Relaxed structures: SrZn2Sb2

In SrZn2Sb2, every Zn atom was replaced by Cu or Cd. Each began in the structure of SrZn2Sb2, and the atoms and the lattice relaxed within its symmetry.

SrCu2Sb2 (P-3m1), unstable to distortion according to a learned potential, relaxed in r2SCAN (VASP):
{"group": "P-3m1", "cell": {"a": 4.455, "c": 7.19}, "sites": [["Cu", "2d", "1/3", "2/3", 0.6722], ["Sb", "2d", "1/3", "2/3", 0.3036], ["Sr", "1a", 0, 0, 0]]}

SrCd2Sb2 (P-3m1), relaxed in r2SCAN (VASP):
{"group": "P-3m1", "cell": {"a": 4.755, "c": 7.89}, "sites": [["Cd", "2d", "1/3", "2/3", 0.6317], ["Sb", "2d", "1/3", "2/3", 0.2519], ["Sr", "1a", 0, 0, 0]]}

SrCd2Sb2 (P-3m1), held on the lattice of SrZn2Sb2, relaxed in r2SCAN (VASP):
{"group": "P-3m1", "cell": {"a": 4.513, "c": 7.739}, "sites": [["Cd", "2d", "1/3", "2/3", 0.6245], ["Sb", "2d", "1/3", "2/3", 0.246], ["Sr", "1a", 0, 0, 0]]}
